Relaxed structures: PtPdTe4

Films of PtPdTe4 with (010) faces were cut to different thicknesses. Each has the bulk's composition, and bare surfaces. Indices refer to the conventional cell of the ordered crystal (C2/m). On the hexagonal axes of the simpler crystal in which Pd and Pt aren't told apart, (010) is of the type {11-20}. The in-plane lattice was held at the bulk's, and all atoms relaxed.

The (010) surface of PtPdTe4 (C2/m), 4.0 Å film, relaxed in PBEsol (VASP):
12
Lattice="10.2153 0.0019 0 -0.0116 6.9999 0 0 0 15.0188" pbc="T T F"
Te 8.609 1.513 6.547
Te 1.595 5.489 6.547
Te 3.595 1.506 6.649
Te 6.609 5.495 6.649
Pd -0.006 3.5 6.887
Pt 5.102 3.501 7.116
Pt 0 0 7.903
Pd 5.108 0.001 8.132
Te 1.507 1.994 8.37
Te 8.697 5.007 8.37
Te 6.708 1.99 8.472
Te 3.496 5.012 8.472

The (010) surface of PtPdTe4 (C2/m), 6.1 Å film, relaxed in PBEsol (VASP):
18
Lattice="10.2153 0.0019 0 -0.0116 6.9999 0 0 0 17.0376" pbc="T T F"
Te 3.803 1.273 6.576
Te 8.881 1.276 6.597
Te 1.323 5.726 6.597
Te 6.4 5.729 6.576
Pd -0.006 3.5 6.739
Pt 5.102 3.501 6.73
Pt 0 0 8.519
Pd 5.108 0.001 8.519
Te 1.526 2.22 8.519
Te 6.643 2.24 8.519
Te 3.561 4.762 8.519
Te 8.678 4.781 8.519
Pd -0.006 3.5 10.299
Pt 5.102 3.501 10.307
Te 8.881 1.276 10.441
Te 1.323 5.726 10.441
Te 3.803 1.273 10.462
Te 6.4 5.729 10.462

The (010) surface of PtPdTe4 (C2/m), 8.1 Å film, relaxed in PBEsol (VASP):
24
Lattice="10.2153 0.0019 0 -0.0116 6.9999 0 0 0 19.0564" pbc="T T F"
Te 9.15 1.124 6.462
Te 1.054 5.878 6.462
Te 3.715 1.338 6.618
Te 6.489 5.663 6.618
Pd -0.006 3.5 6.733
Pt 5.102 3.501 6.78
Pd 5.108 0.001 8.485
Te 6.54 2.216 8.542
Te 3.663 4.785 8.542
Pt 0 0 8.637
Te 1.438 2.246 8.578
Te 8.766 4.756 8.578
Pt 5.102 3.501 10.419
Te 3.664 1.255 10.478
Te 8.777 1.286 10.515
Te 1.427 5.715 10.515
Te 6.539 5.746 10.478
Pd -0.006 3.5 10.571
Pt 0 0 12.277
Pd 5.108 0.001 12.323
Te 1.387 2.163 12.438
Te 8.817 4.839 12.438
Te 6.167 2.379 12.595
Te 4.036 4.623 12.595
